Relaxed structures: CoGe

In CoGe, a fraction x of the Co atoms was replaced by Ir. Every composition used one cell of 8 atoms with 4 of these sites, and the atoms and the lattice relaxed.

CoGe (Pnma), relaxed in optB88-vdW (VASP):
{"group": "Pnma", "cell": {"a": 5.311, "b": 3.364, "c": 6.067}, "sites": [["Co", "4c", 0.0041, 0.25, 0.7903], ["Ge", "4c", 0.2046, 0.25, 0.4228]]}

CoGe (Pnma), relaxed in r2SCAN-L (VASP):
{"group": "Pnma", "cell": {"a": 5.342, "b": 3.214, "c": 6.11}, "sites": [["Co", "4c", 0.0044, 0.25, 0.7953], ["Ge", "4c", 0.1984, 0.25, 0.4313]]}

Co3IrGe4 (Pm), relaxed in PBEsol (our DFT code):
{"group": "Pm", "cell": {"a": 5.472, "b": 3.147, "c": 6.181, "beta": 90.54}, "sites": [["Co", "1a", 0.0013, 0, 0.8018], ["Co", "1b", 0.4978, 0.5, 0.2985], ["Co", "1b", 0.9918, 0.5, 0.2022], ["Ge", "1a", 0.1931, 0, 0.4179], ["Ge", "1a", 0.6977, 0, 0.0746], ["Ge", "1b", 0.2923, 0.5, 0.9479], ["Ge", "1b", 0.8225, 0.5, 0.5588], ["Ir", "1a", 0.5033, 0, 0.6982]]}

Co3IrGe4 (Pm), relaxed in HSE06 (our DFT code):
{"group": "Pm", "cell": {"a": 5.477, "b": 3.086, "c": 6.269, "beta": 90.43}, "sites": [["Co", "1a", 0.9977, 0, 0.802], ["Co", "1b", 0.5027, 0.5, 0.2937], ["Co", "1b", 0.9966, 0.5, 0.2067], ["Ge", "1a", 0.1942, 0, 0.4188], ["Ge", "1a", 0.6946, 0, 0.0734], ["Ge", "1b", 0.2971, 0.5, 0.9544], ["Ge", "1b", 0.8184, 0.5, 0.5533], ["Ir", "1a", 0.4985, 0, 0.6976]]}

CoIrGe2 (Pmn21), relaxed in PBEsol (our DFT code):
{"group": "Pmn2_1", "cell": {"a": 3.454, "b": 5.389, "c": 6.124}, "sites": [["Co", "2a", 0, 0.2537, 0.7044], ["Ge", "2a", 0, 0.4511, 0.0801], ["Ge", "2a", 0, 0.9333, 0.4185], ["Ir", "2a", 0, 0.7589, 0.797]]}

CoIrGe2 (Pmn21), relaxed in optB88-vdW (VASP):
{"group": "Pmn2_1", "cell": {"a": 3.62, "b": 5.407, "c": 6.207}, "sites": [["Co", "2a", 0, 0.2497, 0.7134], ["Ge", "2a", 0, 0.466, 0.0888], ["Ge", "2a", 0, 0.9447, 0.412], ["Ir", "2a", 0, 0.755, 0.7857]]}

CoIrGe2 (Pmn21), relaxed in r2SCAN-L (VASP):
{"group": "Pmn2_1", "cell": {"a": 3.566, "b": 5.389, "c": 6.177}, "sites": [["Co", "2a", 0, 0.2507, 0.712], ["Ge", "2a", 0, 0.4614, 0.0857], ["Ge", "2a", 0, 0.941, 0.4141], ["Ir", "2a", 0, 0.7558, 0.7883]]}

CoIr3Ge4 (Pm), relaxed in PBEsol (our DFT code):
{"group": "Pm", "cell": {"a": 5.491, "b": 3.472, "c": 6.208, "beta": 90.07}, "sites": [["Co", "1a", 0.0047, 0, 0.7904], ["Ge", "1a", 0.1861, 0, 0.4308], ["Ge", "1a", 0.6955, 0, 0.0688], ["Ge", "1b", 0.2981, 0.5, 0.9175], ["Ge", "1b", 0.8185, 0.5, 0.5867], ["Ir", "1a", 0.5066, 0, 0.7051], ["Ir", "1b", 0.4961, 0.5, 0.2992], ["Ir", "1b", 0.9943, 0.5, 0.2016]]}

CoIr3Ge4 (Pm), relaxed in HSE06 (our DFT code) (doubtful: it relaxed to a cell whose proportions differ from the given one's by over 8%):
{"group": "Pm", "cell": {"a": 5.634, "b": 3.192, "c": 6.476, "beta": 90.55}, "sites": [["Co", "1a", 0.9978, 0, 0.7875], ["Ge", "1a", 0.1852, 0, 0.4479], ["Ge", "1a", 0.6943, 0, 0.0532], ["Ge", "1b", 0.3, 0.5, 0.9326], ["Ge", "1b", 0.819, 0.5, 0.5732], ["Ir", "1a", 0.4993, 0, 0.7103], ["Ir", "1b", 0.0013, 0.5, 0.1954], ["Ir", "1b", 0.5031, 0.5, 0.3]]}

IrGe (Pnma), relaxed in r2SCAN-L (VASP):
{"group": "Pnma", "cell": {"a": 5.599, "b": 3.63, "c": 6.305}, "sites": [["Ge", "4c", 0.1962, 0.25, 0.4196], ["Ir", "4c", 0.0014, 0.25, 0.7887]]}
